Relaxed structures: ZrTi2MoN4

Biaxial strain was applied to ZrTi2MoN4 in the (0001) plane. Positive strain is tensile. The atoms and the rest of the lattice relaxed, so that the only stress is the imposed one.

ZrTi2MoN4 (R3m), unstable to distortion according to a learned potential, relaxed in r2SCAN (VASP):
{"group": "R3m", "cell": {"a": 3.075, "c": 30.167}, "sites": [["Mo", "3a", 0, 0, 0.5028], ["N", "3a", 0, 0, 0.1274], ["N", "3a", 0, 0, 0.3703], ["N", "3a", 0, 0, 0.6235], ["N", "3a", 0, 0, 0.8794], ["Ti", "3a", 0, 0, 0.2502], ["Ti", "3a", 0, 0, 0.9976], ["Zr", "3a", 0, 0, 0.7488]]}

ZrTi2MoN4 (R3m), -0.5% biaxial strain in the (0001) plane, relaxed in r2SCAN (VASP):
{"group": "R3m", "cell": {"a": 3.059, "c": 30.31}, "sites": [["Mo", "3a", 0, 0, 0.5028], ["N", "3a", 0, 0, 0.1274], ["N", "3a", 0, 0, 0.3701], ["N", "3a", 0, 0, 0.6235], ["N", "3a", 0, 0, 0.8795], ["Ti", "3a", 0, 0, 0.2503], ["Ti", "3a", 0, 0, 0.9977], ["Zr", "3a", 0, 0, 0.7487]]}

ZrTi2MoN4 (R3m), -0.5% biaxial strain in the (0001) plane, relaxed in PBEsol (VASP):
{"group": "R3m", "cell": {"a": 3.034, "c": 30.1}, "sites": [["Mo", "3a", 0, 0, 0.503], ["N", "3a", 0, 0, 0.128], ["N", "3a", 0, 0, 0.3698], ["N", "3a", 0, 0, 0.6234], ["N", "3a", 0, 0, 0.8791], ["Ti", "3a", 0, 0, 0.2505], ["Ti", "3a", 0, 0, 0.9975], ["Zr", "3a", 0, 0, 0.7486]]}

ZrTi2MoN4 (R3m), -1% biaxial strain in the (0001) plane, relaxed in r2SCAN (VASP):
{"group": "R3m", "cell": {"a": 3.044, "c": 30.459}, "sites": [["Mo", "3a", 0, 0, 0.5029], ["N", "3a", 0, 0, 0.1275], ["N", "3a", 0, 0, 0.3699], ["N", "3a", 0, 0, 0.6235], ["N", "3a", 0, 0, 0.8797], ["Ti", "3a", 0, 0, 0.2504], ["Ti", "3a", 0, 0, 0.9977], ["Zr", "3a", 0, 0, 0.7485]]}

ZrTi2MoN4 (R3m), -1% biaxial strain in the (0001) plane, relaxed in PBEsol (VASP):
{"group": "R3m", "cell": {"a": 3.019, "c": 30.25}, "sites": [["Mo", "3a", 0, 0, 0.497], ["N", "3a", 0, 0, 0.1208], ["N", "3a", 0, 0, 0.3765], ["N", "3a", 0, 0, 0.6303], ["N", "3a", 0, 0, 0.8719], ["Ti", "3a", 0, 0, 0.0025], ["Ti", "3a", 0, 0, 0.7494], ["Zr", "3a", 0, 0, 0.2515]]}

ZrTi2MoN4 (R3m), -1.5% biaxial strain in the (0001) plane, relaxed in r2SCAN (VASP):
{"group": "R3m", "cell": {"a": 3.029, "c": 30.611}, "sites": [["Mo", "3a", 0, 0, 0.5029], ["N", "3a", 0, 0, 0.1275], ["N", "3a", 0, 0, 0.3697], ["N", "3a", 0, 0, 0.6236], ["N", "3a", 0, 0, 0.8798], ["Ti", "3a", 0, 0, 0.2505], ["Ti", "3a", 0, 0, 0.9977], ["Zr", "3a", 0, 0, 0.7484]]}

ZrTi2MoN4 (R3m), -1.5% biaxial strain in the (0001) plane, relaxed in PBEsol (VASP):
{"group": "R3m", "cell": {"a": 3.003, "c": 30.402}, "sites": [["Mo", "3a", 0, 0, 0.503], ["N", "3a", 0, 0, 0.1281], ["N", "3a", 0, 0, 0.3695], ["N", "3a", 0, 0, 0.6235], ["N", "3a", 0, 0, 0.8793], ["Ti", "3a", 0, 0, 0.2507], ["Ti", "3a", 0, 0, 0.9975], ["Zr", "3a", 0, 0, 0.7484]]}

ZrTi2MoN4 (R3m), -1.5% biaxial strain in the (0001) plane, other dimensions held, relaxed in r2SCAN (VASP):
{"group": "R3m", "cell": {"a": 3.029, "c": 30.165}, "sites": [["Mo", "3a", 0, 0, 0.5029], ["N", "3a", 0, 0, 0.1275], ["N", "3a", 0, 0, 0.3698], ["N", "3a", 0, 0, 0.6235], ["N", "3a", 0, 0, 0.8797], ["Ti", "3a", 0, 0, 0.2504], ["Ti", "3a", 0, 0, 0.9976], ["Zr", "3a", 0, 0, 0.7485]]}

ZrTi2MoN4 (R3m), -1.5% biaxial strain in the (0001) plane, other dimensions held, relaxed in PBEsol (VASP):
{"group": "R3m", "cell": {"a": 3.003, "c": 29.949}, "sites": [["Mo", "3a", 0, 0, 0.5031], ["N", "3a", 0, 0, 0.1281], ["N", "3a", 0, 0, 0.3696], ["N", "3a", 0, 0, 0.6235], ["N", "3a", 0, 0, 0.8793], ["Ti", "3a", 0, 0, 0.2506], ["Ti", "3a", 0, 0, 0.9974], ["Zr", "3a", 0, 0, 0.7485]]}
